Relaxed structures: HgZn4S5

Films of HgZn4S5 with (11-20) faces were cut to different thicknesses. Each has the bulk's composition, and bare surfaces. Indices refer to the conventional cell of the ordered crystal (R3m). The in-plane lattice was held at the bulk's, and all atoms relaxed.

HgZn4S5 (R3m), relaxed in PBEsol (Quantum ESPRESSO):
{"group": "R3m", "cell": {"a": 3.843, "c": 47.62}, "sites": [["Hg", "3a", 0, 0, 0.0022], ["S", "3a", 0, 0, 0.0545], ["S", "3a", 0, 0, 0.2474], ["S", "3a", 0, 0, 0.4521], ["S", "3a", 0, 0, 0.6446], ["S", "3a", 0, 0, 0.8497], ["Zn", "3a", 0, 0, 0.1988], ["Zn", "3a", 0, 0, 0.4034], ["Zn", "3a", 0, 0, 0.5963], ["Zn", "3a", 0, 0, 0.8011]]}

The (11-20) surface of HgZn4S5 (R3m), 3.8 Å film, relaxed in PBEsol (Quantum ESPRESSO):
20
Lattice="16.0276 0.0011 0 -0.9218 6.5917 0 0 0 14.9241" pbc="T T F"
S 0.36 5.483 6.117
S 10.455 0.155 6.408
S 3.934 1.586 6.403
S 13.229 2.736 6.376
S 6.734 4.166 6.407
Hg 15.496 3.382 7.128
Zn 2.306 6.13 7.07
Zn 12.499 0.747 7.175
Zn 5.979 2.173 7.163
Zn 8.775 4.758 7.171
Zn 12.038 4.043 7.749
Hg 15.957 0.087 7.797
Zn 9.236 1.463 7.753
Zn 5.518 5.469 7.761
Zn 2.767 2.834 7.854
S 7.195 0.87 8.517
S 9.995 3.451 8.517
S 3.473 4.882 8.521
S 12.768 6.031 8.548
S 0.821 2.187 8.807

The (11-20) surface of HgZn4S5 (R3m), 5.8 Å film, relaxed in PBEsol (Quantum ESPRESSO):
30
Lattice="16.0276 0.0011 0 -0.9218 6.5917 0 0 0 16.8482" pbc="T T F"
S 0.264 5.701 6.132
S 10.357 0.239 6.435
S 3.881 1.662 6.425
S 13.009 2.825 6.403
S 6.627 4.262 6.428
Hg 15.317 3.527 6.683
Zn 6.009 2.157 6.928
Zn 8.762 4.743 6.927
Zn 2.349 6.131 6.872
Zn 12.5 0.696 6.952
S 7.191 0.876 8.424
Zn 9.521 1.147 8.424
S 0.734 2.341 8.424
Zn 3.042 2.547 8.424
S 9.941 3.462 8.424
Zn 12.27 3.748 8.424
S 3.468 4.874 8.424
Zn 5.801 5.163 8.424
S 12.815 6.045 8.424
Hg -0.584 6.45 8.424
Zn 12.5 0.696 9.896
Zn 6.009 2.157 9.92
Zn 8.762 4.743 9.921
Zn 2.349 6.131 9.976
Hg 15.317 3.527 10.165
S 10.357 0.239 10.413
S 3.881 1.662 10.424
S 13.009 2.825 10.445
S 6.627 4.262 10.42
S 0.264 5.701 10.716

The (11-20) surface of HgZn4S5 (R3m), 7.7 Å film, relaxed in PBEsol (Quantum ESPRESSO):
40
Lattice="16.0276 0.0011 0 -0.9218 6.5917 0 0 0 18.7723" pbc="T T F"
S 0.331 5.613 5.982
S 10.321 0.258 6.43
S 3.879 1.654 6.418
S 13.017 2.855 6.392
S 6.645 4.256 6.43
Hg 15.337 3.516 6.779
Zn 2.316 6.141 6.936
Zn 12.422 0.774 7.047
Zn 5.973 2.192 7.034
Zn 8.744 4.784 7.048
Hg -0.793 6.537 8.014
Zn 9.45 1.222 8.326
Zn 2.988 2.603 8.312
Zn 12.257 3.823 8.335
Zn 5.747 5.217 8.316
S 7.143 0.913 8.5
S 0.699 2.333 8.5
S 9.937 3.51 8.502
S 3.436 4.906 8.478
S 12.735 6.115 8.476
S 10.398 0.214 10.27
S 3.897 1.61 10.294
S 13.195 2.82 10.296
S 6.682 4.209 10.272
S 0.239 5.629 10.273
Zn 12.718 0.528 10.437
Zn 8.989 4.518 10.446
Zn 6.208 1.921 10.456
Zn 2.527 5.899 10.46
Hg -0.332 3.241 10.758
Zn 9.204 1.488 11.724
Zn 11.961 4.069 11.725
Zn 5.512 5.488 11.738
Zn 2.777 2.845 11.836
Hg 15.798 0.22 11.994
S 7.106 0.961 12.342
S 9.861 3.554 12.343
S 3.418 4.95 12.354
S 12.556 6.15 12.381
S 0.792 2.317 12.79
